Fe7Co6Ni (P2/m)

The starting structure is that of CoFe (Pm-3m), with 1/7 of the Co replaced by Ni in one ordered arrangement.

PBE: plane-wave DFT, gave the structure
PET-OMat-S: machine-learned potential, relaxed for itself
r2SCAN: meta-GGA DFT, at the PBE geometry

Computing times, on virtual CPUs of a shared Intel Xeon (Granite Rapids) server
Method | k-points | One run
PBE | 5×10×3 | 1.8 min on 6 CPUs
r2SCAN | 5×10×3 | 2.9 min on 4 CPUs
PET-OMat-S | n/a | under 1 s on 1 CPU
One run is the wall time to compute the 14-atom cell from scratch, at fixed geometry with those k-points, plus any analysis of its bands, orbitals and charges, which differs between methods.

The density of states is a broadened average over interpolated bands, and can be 20% or more from the value at the Fermi level itself. The spins were started parallel, and another order may lie lower. The k-mesh alone can make changes of about 3% in the density of states, so its trend here is hardly resolved.

data_Fe7Co6Ni
_symmetry_space_group_name_H-M 'P2/m'
_symmetry_Int_Tables_number 10
_cell_length_a 6.342
_cell_length_b 2.869
_cell_length_c 8.965
_cell_angle_alpha 90
_cell_angle_beta 98.17
_cell_angle_gamma 90
loop_
_atom_site_label
_atom_site_fract_x
_atom_site_fract_y
_atom_site_fract_z
Fe1 0.0711 0 0.3568
Fe2 0.2119 0 0.0722
Fe3 0.6431 0 0.216
Fe4 0.5 0 0.5
Co1 0.3571 0.5 0.2845
Co2 0.2142 0.5 0.5709
Co3 0.0745 0.5 0.8579
Ni1 0.5 0.5 0

Property | Method and value
Formation energy (eV/atom) | PBE gives −0.043, PET-OMat-S gives −0.036
Spin moment per atom (μB) | PBE gives 2.20, r2SCAN gives 2.34
Volume per atom (Å³) | PBE gives 11.53, PET-OMat-S gives 11.48
Bulk modulus (GPa) | PET-OMat-S gives 172
Density of states within 0.4 eV of E_F (states/eV per atom) | PBE gives 0.81, r2SCAN gives 0.53

It has no band gap in PBE, and the states at the Fermi level are mainly Fe d and Co d.

At 0 K, PET-OMat-S finds it unstable, with imaginary vibration in a supercell of 28 atoms (down to 51i cm⁻¹).